Relaxed structures: LiVO3

In LiVO3, every O atom was replaced by S or Se. Each began in the structure of LiVO3, and the atoms and the lattice relaxed within its symmetry.

LiVO3 (Cm), relaxed in r2SCAN (our DFT code):
{"group": "Cm", "cell": {"a": 10.861, "b": 3.121, "c": 5.027, "beta": 116.86}, "sites": [["Li", "2a", 0.4907, 0.5, 0.0003], ["O", "2a", 0.1846, 0, 0.1429], ["O", "2a", 0.3968, 0.5, 0.5553], ["O", "2a", 0.4233, 0, 0.1206], ["V", "2a", 0.3498, 0, 0.3465]]}

LiVO3 (Cm), relaxed in BEEF-vdW (VASP):
{"group": "Cm", "cell": {"a": 10.958, "b": 3.171, "c": 5.052, "beta": 116.74}, "sites": [["Li", "2a", 0.4921, 0.5, 0.0023], ["O", "2a", 0.1842, 0, 0.1201], ["O", "2a", 0.3884, 0.5, 0.5557], ["O", "2a", 0.4326, 0, 0.1409], ["V", "2a", 0.3479, 0, 0.3466]]}

LiVO3 (Cm), relaxed in r2SCAN+D3(BJ)-ATM (our DFT code):
{"group": "Cm", "cell": {"a": 10.835, "b": 3.118, "c": 4.976, "beta": 117.05}, "sites": [["Li", "2a", 0.4914, 0.5, 0.0031], ["O", "2a", 0.1839, 0, 0.1352], ["O", "2a", 0.3952, 0.5, 0.5573], ["O", "2a", 0.4254, 0, 0.1233], ["V", "2a", 0.3494, 0, 0.3466]]}

LiVS3 (Cm), relaxed in PBEsol (VASP):
{"group": "Cm", "cell": {"a": 12.02, "b": 3.659, "c": 5.337, "beta": 116.03}, "sites": [["Li", "2a", 0.0059, 0, 0.9897], ["S", "2a", 0.0014, 0.5, 0.6851], ["S", "2a", 0.1897, 0, 0.447], ["S", "2a", 0.3172, 0.5, 0.0744], ["V", "2a", 0.3311, 0, 0.329]]}

LiVS3 (Cm), relaxed in r2SCAN+D3(BJ)-ATM (our DFT code):
{"group": "Cm", "cell": {"a": 12.146, "b": 3.695, "c": 5.389, "beta": 116.11}, "sites": [["Li", "2a", 0.0051, 0, 0.9876], ["S", "2a", 0.1887, 0, 0.4358], ["S", "2a", 0.3217, 0.5, 0.082], ["S", "2a", 0.4981, 0, 0.6895], ["V", "2a", 0.3317, 0, 0.3302]]}

LiVS3 (Cm), relaxed in optB88-vdW (SIESTA):
{"group": "Cm", "cell": {"a": 12.152, "b": 3.698, "c": 5.395, "beta": 116.0}, "sites": [["Li", "2a", 0.0054, 0, 0.9905], ["S", "2a", 0.0025, 0.5, 0.6839], ["S", "2a", 0.1899, 0, 0.449], ["S", "2a", 0.3164, 0.5, 0.072], ["V", "2a", 0.3312, 0, 0.3297]]}

LiVSe3 (Cm), relaxed in PBEsol (VASP):
{"group": "Cm", "cell": {"a": 12.482, "b": 3.803, "c": 5.579, "beta": 115.21}, "sites": [["Li", "2a", 0.0091, 0, 0.9947], ["Se", "2a", 0.0049, 0.5, 0.6806], ["Se", "2a", 0.1876, 0, 0.4583], ["Se", "2a", 0.3133, 0.5, 0.0625], ["V", "2a", 0.3304, 0, 0.329]]}

LiVSe3 (Cm), relaxed in BEEF-vdW (VASP):
{"group": "Cm", "cell": {"a": 13.08, "b": 3.953, "c": 5.868, "beta": 116.36}, "sites": [["Li", "2a", 0.0016, 0, 0.0199], ["Se", "2a", 0.1877, 0, 0.9519], ["Se", "2a", 0.3248, 0.5, 0.5603], ["Se", "2a", 0.4978, 0, 0.2986], ["V", "2a", 0.3334, 0, 0.3348]]}

LiVSe3 (Cm), relaxed in r2SCAN+D3(BJ)-ATM (our DFT code):
{"group": "Cm", "cell": {"a": 12.688, "b": 3.857, "c": 5.651, "beta": 115.91}, "sites": [["Li", "2a", 0.0061, 0, 0.9897], ["Se", "2a", 0.0017, 0.5, 0.6886], ["Se", "2a", 0.1873, 0, 0.443], ["Se", "2a", 0.3186, 0.5, 0.0735], ["V", "2a", 0.3315, 0, 0.3303]]}

LiVSe3 (Cm), relaxed in optB88-vdW (SIESTA):
{"group": "Cm", "cell": {"a": 12.713, "b": 3.878, "c": 5.647, "beta": 115.33}, "sites": [["Li", "2a", 0.008, 0, 0.9939], ["Se", "2a", 0.0036, 0.5, 0.6834], ["Se", "2a", 0.1875, 0, 0.453], ["Se", "2a", 0.3154, 0.5, 0.0658], ["V", "2a", 0.3308, 0, 0.329]]}
